Relaxed structures: Y2GeSiO7

A uniaxial stress strained Y2GeSiO7 along [100]. Positive strain is tensile. Indices refer to the conventional cell of the ordered crystal (C2/m). The atoms and the rest of the lattice relaxed, so that the only stress is the imposed one.

Y2GeSiO7 (C2/m), relaxed in PBEsol (VASP):
{"group": "C2/m", "cell": {"a": 10.677, "b": 9.044, "c": 6.914, "beta": 117.38}, "sites": [["Ge", "4i", 0.2037, 0, 0.9816], ["O", "4i", 0.1347, 0.5, 0.0216], ["O", "4i", 0.1446, 0, 0.54], ["O", "4i", 0.2422, 0, 0.2572], ["O", "8j", 0.1053, 0.1601, 0.8658], ["O", "8j", 0.1116, 0.3506, 0.3739], ["Si", "4i", 0.2074, 0.5, 0.48], ["Y", "4g", 0, 0.3084, 0], ["Y", "4h", 0, 0.1965, 0.5]]}

Y2GeSiO7 (C2/m), -1% uniaxial strain along [100], relaxed in PBEsol (VASP):
{"group": "C2/m", "cell": {"a": 10.57, "b": 9.111, "c": 6.909, "beta": 117.15}, "sites": [["Ge", "4i", 0.202, 0, 0.9815], ["O", "4i", 0.1352, 0.5, 0.0231], ["O", "4i", 0.1445, 0, 0.5406], ["O", "4i", 0.2429, 0, 0.2576], ["O", "8j", 0.1042, 0.1594, 0.8659], ["O", "8j", 0.1108, 0.3513, 0.3739], ["Si", "4i", 0.2063, 0.5, 0.4798], ["Y", "4g", 0, 0.3096, 0], ["Y", "4h", 0, 0.1956, 0.5]]}

Y2GeSiO7 (C2/m), -2% uniaxial strain along [100], relaxed in PBEsol (VASP):
{"group": "C2/m", "cell": {"a": 10.464, "b": 9.177, "c": 6.905, "beta": 116.94}, "sites": [["Ge", "4i", 0.2004, 0, 0.9814], ["O", "4i", 0.1357, 0.5, 0.0245], ["O", "4i", 0.1443, 0, 0.5412], ["O", "4i", 0.2435, 0, 0.258], ["O", "8j", 0.103, 0.1587, 0.8658], ["O", "8j", 0.1099, 0.3519, 0.3739], ["Si", "4i", 0.2052, 0.5, 0.4796], ["Y", "4g", 0, 0.3107, 0], ["Y", "4h", 0, 0.1947, 0.5]]}

Y2GeSiO7 (C2/m), -3% uniaxial strain along [100], relaxed in PBEsol (VASP):
{"group": "C2/m", "cell": {"a": 10.357, "b": 9.243, "c": 6.9, "beta": 116.72}, "sites": [["Ge", "4i", 0.1987, 0, 0.9813], ["O", "4i", 0.1363, 0.5, 0.026], ["O", "4i", 0.1443, 0, 0.5418], ["O", "4i", 0.2441, 0, 0.2583], ["O", "8j", 0.1018, 0.1581, 0.8658], ["O", "8j", 0.1088, 0.3526, 0.374], ["Si", "4i", 0.2039, 0.5, 0.4794], ["Y", "4g", 0, 0.3118, 0], ["Y", "4h", 0, 0.1938, 0.5]]}

Y2GeSiO7 (C2/m), -3% uniaxial strain along [100], other dimensions held, relaxed in PBEsol (VASP):
{"group": "C2/m", "cell": {"a": 10.357, "b": 9.044, "c": 6.87, "beta": 116.68}, "sites": [["Ge", "4i", 0.2012, 0, 0.9816], ["O", "4i", 0.1344, 0.5, 0.024], ["O", "4i", 0.1432, 0, 0.5423], ["O", "4i", 0.2424, 0, 0.2579], ["O", "8j", 0.1048, 0.1604, 0.8646], ["O", "8j", 0.1109, 0.3505, 0.3728], ["Si", "4i", 0.2061, 0.5, 0.4792], ["Y", "4g", 0, 0.3089, 0], ["Y", "4h", 0, 0.1962, 0.5]]}
